Relaxed structures: Fe3Ga

In Fe3Ga, one Fe atom in 18 was replaced by Mn, Co or Ni. All runs used one cell of 24 atoms, in which the atoms and the lattice relaxed.

Fe3Ga (P63/mmc), spin-polarized, relaxed in r2SCAN:
{"group": "P6_3/mmc", "cell": {"a": 5.162, "c": 4.226}, "sites": [["Fe", "6h", 0.1596, 0.3191, 0.25], ["Ga", "2d", "1/3", "2/3", 0.75]]}

Mn substituting for Fe in Fe3Ga (P63/mmc), 1 in 18, spin-polarized, relaxed in r2SCAN (doubtful: the cells may differ in a second way, such as a distortion that only some of them made, so their differences needn't come from the stated change):
24
Lattice="5.1033 0 4.2326 -2.5484 4.5707 4.2285 -2.5484 -4.5707 4.2285" pbc="T T T"
Fe -1.196 -0.651 3.157
Fe 1.239 -0.678 3.18
Fe 0.016 1.561 3.162
Fe -1.369 -3.94 5.282
Mn 0.003 -1.629 5.287
Ga -2.549 -1.529 5.272
Ga 2.555 -1.529 5.303
Fe -1.217 0.698 5.287
Fe 1.223 0.698 5.287
Fe 3.868 0.694 5.282
Fe -2.548 3.02 5.293
Ga 0.003 3.024 5.287
Ga 0.009 -3.039 7.401
Fe 2.554 -2.997 7.404
Fe -3.887 -0.682 7.375
Fe -1.233 -0.678 7.394
Fe 1.201 -0.651 7.417
Ga -2.552 1.531 7.402
Fe -0.011 1.561 7.412
Ga 2.554 1.553 7.404
Fe 1.344 3.889 7.428
Fe 0.005 -1.551 9.51
Fe -1.174 0.631 9.521
Fe 1.241 0.694 9.525

Mn substituting for Fe in Fe3Ga (P63/mmc), 1 in 18, spin-polarized, relaxed in PBEsol:
24
Lattice="5.0888 0 4.0989 -2.5435 4.4054 4.0978 -2.5435 -4.4054 4.0978" pbc="T T T"
Fe -1.217 -0.704 3.076
Fe 1.216 -0.704 3.075
Fe 0.003 1.407 3.072
Fe -1.32 -3.703 5.125
Ga -2.545 -1.468 5.122
Ga 2.546 -1.468 5.123
Mn 0.001 -1.387 5.123
Fe -1.222 0.705 5.121
Fe 1.223 0.705 5.125
Fe 3.869 0.7 5.127
Ga 0.001 2.934 5.123
Fe -2.541 2.998 5.123
Fe 2.545 -2.994 7.172
Ga 0.002 -2.938 7.174
Fe -3.869 -0.705 7.172
Fe -1.215 -0.704 7.17
Fe 1.218 -0.704 7.17
Fe -0.002 1.407 7.174
Ga -2.544 1.467 7.17
Ga 2.545 1.467 7.172
Fe 1.327 3.7 7.171
Fe -0.001 -1.407 9.22
Fe -1.222 0.702 9.218
Fe 1.221 0.7 9.217

Co substituting for Fe in Fe3Ga (P63/mmc), 1 in 18, spin-polarized, relaxed in r2SCAN:
24
Lattice="5.1576 0 4.2224 -2.5793 4.4694 4.223 -2.5793 -4.4694 4.223" pbc="T T T"
Fe -1.238 -0.721 3.177
Fe 1.219 -0.705 3.175
Fe -0.009 1.438 3.179
Fe -1.333 -3.738 5.282
Ga -2.578 -1.497 5.28
Co 0 -1.455 5.279
Ga 2.577 -1.497 5.277
Fe -1.226 0.703 5.276
Fe 1.225 0.703 5.281
Fe 3.921 0.713 5.285
Fe -2.581 3.046 5.28
Ga 0 2.988 5.279
Fe 2.578 -3.057 7.39
Ga -0.002 -2.98 7.392
Fe -3.918 -0.711 7.392
Fe -1.219 -0.705 7.382
Fe 1.237 -0.721 7.38
Fe 0.008 1.438 7.378
Ga -2.578 1.49 7.388
Ga 2.578 1.49 7.39
Fe 1.337 3.759 7.388
Fe 0.001 -1.423 9.5
Fe -1.247 0.731 9.498
Fe 1.235 0.713 9.494

Co substituting for Fe in Fe3Ga (P63/mmc), 1 in 18, spin-polarized, relaxed in PBEsol:
24
Lattice="5.0841 0 4.1122 -2.5428 4.4181 4.1131 -2.5428 -4.4181 4.1131" pbc="T T T"
Fe -1.226 -0.707 3.088
Fe 1.215 -0.701 3.089
Fe -0.004 1.419 3.087
Fe -1.325 -3.71 5.142
Ga -2.53 -1.477 5.141
Co -0.001 -1.459 5.141
Ga 2.529 -1.477 5.141
Fe -1.212 0.708 5.142
Fe 1.211 0.708 5.139
Fe 3.862 0.708 5.14
Ga -0.001 2.949 5.141
Fe -2.545 3.006 5.141
Fe 2.541 -3.007 7.197
Ga -0.001 -2.94 7.194
Fe -3.859 -0.703 7.196
Fe -1.216 -0.701 7.193
Fe 1.225 -0.707 7.194
Fe 0.003 1.419 7.195
Ga -2.543 1.478 7.201
Ga 2.541 1.477 7.197
Fe 1.315 3.715 7.199
Fe 0.001 -1.412 9.254
Fe -1.219 0.708 9.253
Fe 1.221 0.708 9.254

Ni substituting for Fe in Fe3Ga (P63/mmc), 1 in 18, spin-polarized, relaxed in r2SCAN:
24
Lattice="5.1301 0 4.2165 -2.5662 4.4954 4.2179 -2.5662 -4.4954 4.2179" pbc="T T T"
Fe -1.242 -0.711 3.159
Fe 1.216 -0.687 3.166
Fe -0.015 1.465 3.183
Fe -1.347 -3.8 5.27
Ni -0.001 -1.563 5.272
Ga -2.522 -1.514 5.275
Ga 2.52 -1.514 5.268
Fe -1.212 0.713 5.272
Fe 1.211 0.713 5.272
Fe 3.896 0.712 5.27
Fe -2.581 3.046 5.275
Ga -0.001 3.002 5.272
Ga -0.006 -2.974 7.359
Fe 2.564 -3.045 7.38
Fe -3.889 -0.697 7.368
Fe -1.218 -0.687 7.378
Fe 1.24 -0.711 7.384
Ga -2.562 1.522 7.402
Fe 0.013 1.465 7.36
Ga 2.564 1.511 7.38
Fe 1.321 3.798 7.393
Fe 0.013 -1.449 9.487
Fe -1.221 0.695 9.491
Fe 1.233 0.712 9.49

Ni substituting for Fe in Fe3Ga (P63/mmc), 1 in 18, spin-polarized, relaxed in PBEsol:
24
Lattice="5.0778 0 4.1132 -2.5419 4.421 4.1168 -2.5419 -4.421 4.1168" pbc="T T T"
Fe -1.233 -0.702 3.087
Fe 1.22 -0.696 3.088
Fe -0.005 1.423 3.088
Fe -1.338 -3.727 5.148
Ga -2.52 -1.474 5.146
Ni -0.002 -1.503 5.144
Ga 2.516 -1.474 5.143
Fe 1.21 0.718 5.136
Fe 3.857 0.712 5.141
Ga -0.002 2.947 5.144
Fe -2.541 2.999 5.146
Fe -1.215 0.718 5.153
Fe 2.536 -2.999 7.201
Ga -0.002 -2.935 7.192
Fe -3.856 -0.701 7.199
Fe -1.225 -0.696 7.201
Fe 1.228 -0.702 7.202
Fe 0 1.423 7.201
Ga -2.544 1.486 7.214
Ga 2.536 1.482 7.201
Fe 1.31 3.72 7.206
Fe -0.006 -1.422 9.26
Fe -1.209 0.694 9.258
Fe 1.215 0.712 9.261
